Trigonal WMo2Co from first principles

The starting structure is that of Mo (Fm-3m), with 1/4 of the Mo replaced by Co and 1/4 of the Mo replaced by W in one ordered arrangement.

How was it computed?
Structure relaxed by r2SCAN in the program VASP. Relaxed separately: PBEsol (Quantum ESPRESSO) and the machine-learned potential PET-OMat-S.

Computing times, on virtual CPUs of a shared Intel Xeon server
Method | k-points | One run
r2SCAN (VASP) | 15×15×15 | not given
PBEsol (Quantum ESPRESSO) | 15×15×15 | 3.9 min on 16 CPUs
MVS (VASP) | 15×15×15 | not given
PET-OMat-S | n/a | under 1 s on 1 CPU
PBEsol+DMFT (w2dynamics) | 14×14×14 | not given
One run is the wall time to compute the 4-atom cell from scratch, at fixed geometry with those k-points, plus any analysis of its bands, orbitals and charges, which differs between methods. DMFT's k-points and times are for primitive cells, which can have fewer atoms, and one run covers its bands and all the iterations of its loop.

A machine-learned potential finds that this structure, once disturbed, distorts and gains at least 269 meV per atom. r2SCAN tends to overstate a metal's moments. The Fermi velocity is from interpolated bands, which at times puts it 10 to 20% too low. The density of states is a broadened average over interpolated bands, and can be 20% or more from the value at the Fermi level itself. The spins were started parallel, and another order may lie lower.

Where are the atoms?
data_WMo2Co
_symmetry_space_group_name_H-M 'R-3m'
_symmetry_Int_Tables_number 166
_cell_length_a 2.721
_cell_length_b 2.721
_cell_length_c 27.973
_cell_angle_alpha 90
_cell_angle_beta 90
_cell_angle_gamma 120
loop_
_atom_site_label
_atom_site_fract_x
_atom_site_fract_y
_atom_site_fract_z
Co1 0 0 0
Mo1 0 0 0.2556
W1 0 0 0.5

What does the calculation predict?
Formation energy (eV/atom): r2SCAN gives 0.415, PBEsol gives 0.365, PET-OMat-S gives 0.351
Spin moment per atom (μB): r2SCAN gives 0.39, PBEsol gives 0.21
Volume per atom (Å³): r2SCAN gives 14.94, PBEsol gives 14.39, PET-OMat-S gives 14.81
Density of states at E_F (states/eV per atom): r2SCAN gives 0.76, PBEsol gives 1.00
Mean Fermi velocity (10⁵ m/s): r2SCAN gives 5.0, PBEsol gives 4.1

It has no band gap in r2SCAN, and the states at the Fermi level are mainly Mo d and Co d. Dynamical mean-field theory (PBEsol+DMFT in w2dynamics; U = 7.3 eV and J = 0.88 eV on Co d; U = 3.2 eV and J = 0.53 eV on Mo d) describes the paramagnet at 600 K. Such results depend on U and J. The paramagnet is a Fermi liquid. It has a mass enhancement of 1.5 and no large unscreened d moment.

What is known of its stability?
At 0 K, PET-OMat-S finds it unstable against strain. In r2SCAN it is unstable against its elements.